Relaxed structures: Ga3AlN4

In Ga3AlN4, a fraction x of the Al atoms was replaced by In. Every composition used one cell of 16 atoms with 2 of these sites, and the atoms and the lattice relaxed.

Ga6AlInN8 (Cm), relaxed in r2SCAN (VASP):
{"group": "Cm", "cell": {"a": 21.723, "b": 3.217, "c": 5.584, "beta": 104.85}, "sites": [["Al", "2a", 0.0033, 0, 0.339], ["Ga", "2a", 0.0017, 0.5, 0.8317], ["Ga", "2a", 0.1232, 0.5, 0.292], ["Ga", "2a", 0.1253, 0, 0.7906], ["Ga", "2a", 0.2466, 0.5, 0.0834], ["Ga", "2a", 0.248, 0, 0.5776], ["Ga", "2a", 0.3744, 0.5, 0.5392], ["In", "2a", 0.3764, 0, 0.0435], ["N", "2a", 0.0931, 0, 0.4295], ["N", "2a", 0.095, 0.5, 0.927], ["N", "2a", 0.2163, 0.5, 0.3848], ["N", "2a", 0.2185, 0, 0.8831], ["N", "2a", 0.338, 0.5, 0.1919], ["N", "2a", 0.3416, 0, 0.6558], ["N", "2a", 0.4698, 0.5, 0.628], ["N", "2a", 0.4787, 0, 0.153]]}

Ga6AlInN8 (Cm), relaxed in PBEsol (VASP):
{"group": "Cm", "cell": {"a": 21.69, "b": 3.212, "c": 5.574, "beta": 104.85}, "sites": [["Al", "2a", 0.0032, 0, 0.3388], ["Ga", "2a", 0.0017, 0.5, 0.8313], ["Ga", "2a", 0.1233, 0.5, 0.2921], ["Ga", "2a", 0.1254, 0, 0.791], ["Ga", "2a", 0.2466, 0.5, 0.0834], ["Ga", "2a", 0.248, 0, 0.5778], ["Ga", "2a", 0.3744, 0.5, 0.5395], ["In", "2a", 0.3764, 0, 0.0433], ["N", "2a", 0.0934, 0, 0.4299], ["N", "2a", 0.095, 0.5, 0.927], ["N", "2a", 0.2164, 0.5, 0.3848], ["N", "2a", 0.2185, 0, 0.8833], ["N", "2a", 0.338, 0.5, 0.192], ["N", "2a", 0.3415, 0, 0.6555], ["N", "2a", 0.4696, 0.5, 0.6287], ["N", "2a", 0.4786, 0, 0.1515]]}

Ga3InN4 (Cm), relaxed in r2SCAN (VASP):
{"group": "Cm", "cell": {"a": 22.065, "b": 3.271, "c": 5.701, "beta": 104.79}, "sites": [["Ga", "2a", 0.0006, 0.5, 0.168], ["Ga", "2a", 0.1274, 0.5, 0.9654], ["Ga", "2a", 0.1277, 0, 0.46], ["Ga", "2a", 0.2472, 0, 0.9184], ["Ga", "2a", 0.2482, 0.5, 0.4103], ["Ga", "2a", 0.3718, 0.5, 0.2024], ["In", "2a", 0.0033, 0, 0.6623], ["In", "2a", 0.3721, 0, 0.7092], ["N", "2a", 0.095, 0.5, 0.2654], ["N", "2a", 0.1033, 0, 0.7697], ["N", "2a", 0.2186, 0.5, 0.054], ["N", "2a", 0.2201, 0, 0.5532], ["N", "2a", 0.3387, 0.5, 0.4826], ["N", "2a", 0.3391, 0, 0.0264], ["N", "2a", 0.4656, 0.5, 0.2781], ["N", "2a", 0.4713, 0, 0.8246]]}

Ga3InN4 (Cm), relaxed in PBEsol (VASP):
{"group": "Cm", "cell": {"a": 22.023, "b": 3.262, "c": 5.686, "beta": 104.78}, "sites": [["Ga", "2a", 0.0007, 0.5, 0.1686], ["Ga", "2a", 0.1273, 0.5, 0.9651], ["Ga", "2a", 0.1278, 0, 0.4599], ["Ga", "2a", 0.2472, 0, 0.9186], ["Ga", "2a", 0.2482, 0.5, 0.4106], ["Ga", "2a", 0.3719, 0.5, 0.2022], ["In", "2a", 0.0033, 0, 0.6621], ["In", "2a", 0.3722, 0, 0.7093], ["N", "2a", 0.095, 0.5, 0.2653], ["N", "2a", 0.1033, 0, 0.7695], ["N", "2a", 0.2185, 0.5, 0.0541], ["N", "2a", 0.2201, 0, 0.5534], ["N", "2a", 0.3386, 0.5, 0.4822], ["N", "2a", 0.339, 0, 0.0264], ["N", "2a", 0.4656, 0.5, 0.2777], ["N", "2a", 0.4713, 0, 0.825]]}
